Relaxed structures: CsReO4

In CsReO4, one Re atom in 4 was replaced by Mo or W. All runs used one cell of 24 atoms, in which the atoms and the lattice relaxed.

CsReO4 (Fddd), relaxed in PBEsol (VASP) (doubtful):
{"group": "Fddd", "origin": 2, "cell": {"a": 8.35, "b": 8.357, "c": 14.654}, "sites": [["Cs", "8b", 0.125, 0.125, 0.625], ["O", "32h", 0.0036, 0.0037, 0.1932], ["Re", "8a", 0.125, 0.125, 0.125]]}

CsReO4 (Fddd), relaxed in PBE (SIESTA):
{"group": "Fddd", "origin": 2, "cell": {"a": 8.467, "b": 8.471, "c": 14.937}, "sites": [["Cs", "8a", 0.125, 0.125, 0.125], ["O", "32h", 0.005, 0.0051, 0.692], ["Re", "8b", 0.125, 0.125, 0.625]]}

Mo substituting for Re in CsReO4 (Fddd), 1 in 4, spin-polarized, relaxed in PBEsol (VASP):
{"group": "C222", "cell": {"a": 8.452, "b": 14.659, "c": 8.269}, "sites": [["Cs", "2a", 0, 0, 0], ["Cs", "2c", 0, 0.5, 0.5], ["Cs", "4k", 0.25, 0.25, 0.7515], ["Mo", "2b", 0, 0.5, 0], ["O", "8l", 0.1197, 0.0683, 0.6228], ["O", "8l", 0.1226, 0.4301, 0.8778], ["O", "8l", 0.1292, 0.1823, 0.1269], ["O", "8l", 0.131, 0.3187, 0.3722], ["Re", "2d", 0, 0, 0.5], ["Re", "4k", 0.25, 0.25, 0.2494]]}

Mo substituting for Re in CsReO4 (Fddd), 1 in 4, spin-polarized, relaxed in PBE (SIESTA):
{"group": "C222", "cell": {"a": 8.571, "b": 14.962, "c": 8.404}, "sites": [["Cs", "2a", 0, 0, 0], ["Cs", "2c", 0, 0.5, 0.5], ["Cs", "4k", 0.25, 0.25, 0.7502], ["Mo", "2b", 0, 0.5, 0], ["O", "8l", 0.1182, 0.0669, 0.6211], ["O", "8l", 0.1221, 0.4306, 0.8792], ["O", "8l", 0.1298, 0.1841, 0.1299], ["O", "8l", 0.1333, 0.3179, 0.3717], ["Re", "2d", 0, 0, 0.5], ["Re", "4k", 0.25, 0.25, 0.2506]]}

W substituting for Re in CsReO4 (Fddd), 1 in 4, spin-polarized, relaxed in PBEsol (VASP) (doubtful):
{"group": "C222", "cell": {"a": 8.389, "b": 14.65, "c": 8.361}, "sites": [["Cs", "2a", 0, 0, 0], ["Cs", "2c", 0, 0.5, 0.5], ["Cs", "4k", 0.25, 0.25, 0.7505], ["O", "8l", 0.1208, 0.0684, 0.6212], ["O", "8l", 0.1237, 0.4297, 0.8759], ["O", "8l", 0.1282, 0.3177, 0.3696], ["O", "8l", 0.1301, 0.1812, 0.1271], ["Re", "2d", 0, 0, 0.5], ["Re", "4k", 0.25, 0.25, 0.2483], ["W", "2b", 0, 0.5, 0]]}

W substituting for Re in CsReO4 (Fddd), 1 in 4, spin-polarized, relaxed in PBE (SIESTA):
{"group": "C222", "cell": {"a": 8.421, "b": 14.956, "c": 8.587}, "sites": [["Cs", "2a", 0, 0, 0], ["Cs", "2c", 0, 0.5, 0.5], ["Cs", "4k", 0.25, 0.25, 0.7478], ["O", "8l", 0.1208, 0.067, 0.618], ["O", "8l", 0.1218, 0.4303, 0.8774], ["O", "8l", 0.1289, 0.3165, 0.3693], ["O", "8l", 0.1299, 0.1826, 0.1328], ["Re", "2d", 0, 0, 0.5], ["Re", "4k", 0.25, 0.25, 0.2509], ["W", "2b", 0, 0.5, 0]]}
